Relaxed structures: AlNbO4

One point defect at a time was put into AlNbO4: O vacancy (next to 2 Al and 1 Nb); Al vacancy; Nb-on-Al antisite. The perfect cell has 48 atoms. Its lattice was held, and the atoms relaxed.

AlNbO4 (P2/c), relaxed in SG4 (VASP):
{"group": "P2/c", "cell": {"a": 4.537, "b": 5.436, "c": 4.859, "beta": 91.88}, "sites": [["Al", "2e", 0, 0.1568, 0.75], ["Nb", "2f", 0.5, 0.3121, 0.25], ["O", "4g", 0.2231, 0.1106, 0.4296], ["O", "4g", 0.267, 0.3827, 0.9134]]}

A neutral O vacancy (next to 2 Al and 1 Nb) in AlNbO4 (P2/c), 48-atom cell, relaxed in r2SCAN (our DFT code):
47
Lattice="4.3877 5.4512 4.857 -4.3877 5.4512 -4.857 -4.6979 -5.4512 4.8719" pbc="T T T"
Al -4.565 4.448 -3.683
O -3.279 3.42 -2.824
Nb -2.223 3.73 -1.158
O -3.276 2.042 -0.367
O -3.487 4.902 -0.344
O -5.533 0.571 0.296
O -0.961 0.612 0.398
O -5.515 3.488 0.438
O -1.042 6.066 0.352
O -1.259 8.751 0.366
O -1.225 3.365 0.454
Nb -6.646 2.01 0.893
Al -4.568 -0.86 1.202
Al -0.061 4.618 1.191
Nb -2.352 7.181 1.234
Nb -2.273 1.649 1.305
Al -4.472 4.646 1.306
O -3.381 -2.096 1.904
O 1.123 3.297 1.902
O -3.62 0.592 2.1
O -3.347 3.363 2.068
O 0.948 6.027 2.081
O -3.575 6.015 2.162
O -0.978 -0.446 2.713
O -5.685 -0.619 2.774
O -5.884 2.057 2.837
O -1.079 4.845 2.77
O -1.291 2.119 2.924
O -1.275 7.525 2.853
Al -4.716 0.861 3.643
Nb 2.137 3.642 3.551
Al -0.051 6.27 3.643
Nb -2.447 -1.798 3.718
Nb -2.387 3.838 3.69
Al -0.296 0.844 3.831
O -3.603 -3.366 4.303
O 1.024 2.004 4.386
O -3.505 2.105 4.45
O -3.686 -0.596 4.523
O 0.905 4.795 4.482
O -3.674 4.879 4.66
O -1.214 0.597 5.343
O -1.387 3.365 5.294
Nb -2.532 1.751 6.09
O -1.242 -0.639 7.701
O -1.506 2.071 7.723
Al -0.345 0.832 8.521

A neutral O vacancy (next to 2 Al and 1 Nb) in AlNbO4 (P2/c), 48-atom cell, relaxed in PBEsol (our DFT code):
47
Lattice="4.3898 5.444 4.8605 -4.3898 5.444 -4.8605 -4.6911 -5.444 4.8672" pbc="T T T"
Al -4.568 4.444 -3.688
O -3.281 3.414 -2.822
Nb -2.221 3.715 -1.156
O -3.27 2.043 -0.367
O -3.489 4.895 -0.359
O -5.534 0.576 0.301
O -0.956 0.614 0.398
O -5.514 3.484 0.42
O -1.046 6.057 0.353
O -1.258 8.734 0.357
O -1.225 3.353 0.457
Nb -6.642 2.016 0.894
Al -4.567 -0.856 1.198
Al -0.059 4.613 1.192
Nb -2.349 7.183 1.232
Nb -2.268 1.649 1.305
Al -4.466 4.641 1.3
O -3.376 -2.095 1.901
O 1.121 3.281 1.903
O -3.616 0.593 2.097
O -3.342 3.348 2.061
O 0.953 6.02 2.078
O -3.562 6.007 2.16
O -0.998 -0.444 2.71
O -5.68 -0.625 2.77
O -5.886 2.049 2.827
O -1.077 4.838 2.775
O -1.269 7.526 2.848
O -1.29 2.123 2.925
Al -4.712 0.857 3.64
Nb 2.137 3.631 3.55
Al -0.048 6.265 3.644
Nb -2.436 -1.794 3.706
Nb -2.386 3.824 3.683
Al -0.295 0.844 3.833
O -3.584 -3.361 4.299
O 1.029 2.007 4.391
O -3.499 2.106 4.446
O -3.677 -0.601 4.513
O 0.911 4.787 4.482
O -3.663 4.868 4.655
O -1.385 3.357 5.291
O -1.213 0.597 5.352
Nb -2.525 1.765 6.089
O -1.234 -0.645 7.7
O -1.498 2.073 7.722
Al -0.331 0.83 8.518

A neutral O vacancy (next to 2 Al and 1 Nb) in AlNbO4 (P2/c), 48-atom cell, relaxed in SG4 (VASP):
47
Lattice="4.3843 5.4356 4.851 -4.3843 5.4356 -4.851 -4.6904 -5.4356 4.8623" pbc="T T T"
Al -4.562 4.437 -3.681
O -3.278 3.409 -2.816
Nb -2.218 3.709 -1.152
O -3.267 2.039 -0.364
O -3.487 4.889 -0.356
O -5.532 0.573 0.303
O -0.956 0.613 0.395
O -5.51 3.479 0.422
O -1.045 6.047 0.351
O -1.257 8.719 0.358
O -1.224 3.345 0.459
Nb -6.639 2.013 0.894
Al -4.565 -0.855 1.198
Al -0.059 4.606 1.19
Nb -2.348 7.17 1.232
Nb -2.266 1.643 1.307
Al -4.463 4.633 1.299
O -3.375 -2.094 1.897
O 1.119 3.274 1.898
O -3.616 0.591 2.097
O -3.341 3.341 2.058
O 0.952 6.011 2.076
O -3.558 5.995 2.162
O -0.998 -0.437 2.703
O -5.678 -0.626 2.768
O -5.885 2.046 2.826
O -1.077 4.831 2.77
O -1.269 7.516 2.846
O -1.292 2.123 2.925
Nb 2.134 3.626 3.544
Al -4.711 0.856 3.637
Al -0.05 6.256 3.639
Nb -2.437 -1.789 3.701
Nb -2.387 3.822 3.678
Al -0.296 0.845 3.829
O -3.585 -3.355 4.292
O 1.027 2.005 4.383
O -3.501 2.105 4.439
O -3.676 -0.599 4.51
O 0.908 4.78 4.476
O -3.663 4.862 4.653
O -1.213 0.597 5.346
O -1.388 3.351 5.284
Nb -2.528 1.762 6.08
O -1.236 -0.645 7.687
O -1.501 2.071 7.712
Al -0.337 0.828 8.505

A neutral Al vacancy in AlNbO4 (P2/c), 48-atom cell, spin-polarized, relaxed in r2SCAN (our DFT code):
{"group": "C2", "cell": {"a": 13.091, "b": 10.902, "c": 9.086, "beta": 132.0}, "sites": [["Al", "2a", 0, 0.9471, 0], ["Al", "2b", 0, 0.4548, 0.5], ["Al", "2b", 0, 0.9542, 0.5], ["Al", "4c", 0.248, 0.2986, 0.7497], ["Al", "4c", 0.248, 0.2974, 0.247], ["Nb", "4c", 0.0002, 0.2262, 0.2481], ["Nb", "4c", 0.0009, 0.7208, 0.7504], ["Nb", "4c", 0.2335, 0.5315, 0.9999], ["Nb", "4c", 0.2466, 0.5306, 0.4993], ["O", "4c", 0.0743, 0.0646, 0.434], ["O", "4c", 0.0772, 0.574, 0.9411], ["O", "4c", 0.079, 0.0648, 0.9458], ["O", "4c", 0.0809, 0.5677, 0.4501], ["O", "4c", 0.0862, 0.8165, 0.4798], ["O", "4c", 0.0896, 0.3232, 0.4802], ["O", "4c", 0.0905, 0.8203, 0.979], ["O", "4c", 0.1003, 0.3137, 0.9797], ["O", "4c", 0.1581, 0.929, 0.2671], ["O", "4c", 0.1592, 0.931, 0.7684], ["O", "4c", 0.1599, 0.4315, 0.7725], ["O", "4c", 0.1629, 0.183, 0.2882], ["O", "4c", 0.1688, 0.6836, 0.8023], ["O", "4c", 0.169, 0.182, 0.7993], ["O", "4c", 0.1743, 0.6851, 0.3111], ["O", "4c", 0.181, 0.4203, 0.3056]]}

A neutral Al vacancy in AlNbO4 (P2/c), 48-atom cell, spin-polarized, relaxed in PBEsol (our DFT code):
{"group": "C2", "cell": {"a": 13.099, "b": 10.888, "c": 9.081, "beta": 132.04}, "sites": [["Al", "2a", 0, 0.9553, 0], ["Al", "2b", 0, 0.4527, 0.5], ["Al", "2b", 0, 0.9534, 0.5], ["Al", "4c", 0.2484, 0.2984, 0.7469], ["Al", "4c", 0.2486, 0.2973, 0.2478], ["Nb", "4c", 0.0001, 0.2224, 0.7559], ["Nb", "4c", 0.0045, 0.7193, 0.757], ["Nb", "4c", 0.2405, 0.5308, 0.9999], ["Nb", "4c", 0.2454, 0.5315, 0.497], ["O", "4c", 0.0793, 0.0663, 0.445], ["O", "4c", 0.0795, 0.5671, 0.4478], ["O", "4c", 0.0805, 0.0667, 0.9449], ["O", "4c", 0.0819, 0.5746, 0.9417], ["O", "4c", 0.085, 0.8153, 0.4785], ["O", "4c", 0.0885, 0.3211, 0.4774], ["O", "4c", 0.091, 0.8216, 0.9808], ["O", "4c", 0.1004, 0.315, 0.9792], ["O", "4c", 0.1585, 0.9305, 0.2697], ["O", "4c", 0.1586, 0.9304, 0.769], ["O", "4c", 0.1612, 0.4312, 0.7712], ["O", "4c", 0.1647, 0.1825, 0.2922], ["O", "4c", 0.1686, 0.1819, 0.7974], ["O", "4c", 0.1701, 0.6838, 0.8021], ["O", "4c", 0.1714, 0.6851, 0.3083], ["O", "4c", 0.1809, 0.4197, 0.3044]]}

A neutral Nb-on-Al antisite in AlNbO4 (P2/c), 48-atom cell, spin-polarized, relaxed in r2SCAN (our DFT code):
{"group": "C2", "cell": {"a": 13.091, "b": 10.902, "c": 9.086, "beta": 132.0}, "sites": [["Al", "2a", 0, 0.9513, 0], ["Al", "2b", 0, 0.454, 0.5], ["Al", "2b", 0, 0.9568, 0.5], ["Al", "4c", 0.2443, 0.7949, 0.7434], ["Al", "4c", 0.2489, 0.7953, 0.2498], ["Nb", "2a", 0, 0.453, 0], ["Nb", "4c", 0.0006, 0.2187, 0.2558], ["Nb", "4c", 0.0016, 0.7228, 0.749], ["Nb", "4c", 0.2442, 0.0294, 0.0002], ["Nb", "4c", 0.2484, 0.0342, 0.4907], ["O", "4c", 0.0791, 0.0683, 0.4452], ["O", "4c", 0.0804, 0.0658, 0.9504], ["O", "4c", 0.0808, 0.5669, 0.4492], ["O", "4c", 0.083, 0.5705, 0.9409], ["O", "4c", 0.087, 0.8208, 0.478], ["O", "4c", 0.0917, 0.8211, 0.9796], ["O", "4c", 0.0918, 0.3215, 0.4809], ["O", "4c", 0.0995, 0.3124, 0.9876], ["O", "4c", 0.1574, 0.9284, 0.2682], ["O", "4c", 0.1587, 0.9309, 0.7708], ["O", "4c", 0.1589, 0.4284, 0.7709], ["O", "4c", 0.1654, 0.6834, 0.2985], ["O", "4c", 0.1673, 0.6827, 0.7975], ["O", "4c", 0.1681, 0.1855, 0.3007], ["O", "4c", 0.1695, 0.1833, 0.802], ["O", "4c", 0.174, 0.427, 0.2912]]}

A neutral Nb-on-Al antisite in AlNbO4 (P2/c), 48-atom cell, spin-polarized, relaxed in PBEsol (our DFT code):
{"group": "C2", "cell": {"a": 13.099, "b": 10.888, "c": 9.081, "beta": 132.04}, "sites": [["Al", "2a", 0, 0.9511, 0], ["Al", "2b", 0, 0.4538, 0.5], ["Al", "2b", 0, 0.9565, 0.5], ["Al", "4c", 0.2441, 0.795, 0.7438], ["Al", "4c", 0.2491, 0.7958, 0.2499], ["Nb", "2a", 0, 0.4519, 0], ["Nb", "4c", 0.0009, 0.2174, 0.256], ["Nb", "4c", 0.0009, 0.7221, 0.7486], ["Nb", "4c", 0.2445, 0.0309, 0], ["Nb", "4c", 0.2486, 0.0355, 0.491], ["O", "4c", 0.0795, 0.0686, 0.4458], ["O", "4c", 0.0804, 0.066, 0.9501], ["O", "4c", 0.0806, 0.5676, 0.4487], ["O", "4c", 0.0809, 0.5697, 0.9406], ["O", "4c", 0.0871, 0.8209, 0.4777], ["O", "4c", 0.0912, 0.8204, 0.9792], ["O", "4c", 0.0916, 0.3215, 0.4803], ["O", "4c", 0.0988, 0.3124, 0.9872], ["O", "4c", 0.1578, 0.9289, 0.269], ["O", "4c", 0.159, 0.4289, 0.7717], ["O", "4c", 0.1592, 0.9312, 0.7712], ["O", "4c", 0.1661, 0.6832, 0.2995], ["O", "4c", 0.167, 0.6821, 0.7981], ["O", "4c", 0.1683, 0.185, 0.3004], ["O", "4c", 0.1701, 0.183, 0.803], ["O", "4c", 0.1722, 0.4273, 0.2889]]}
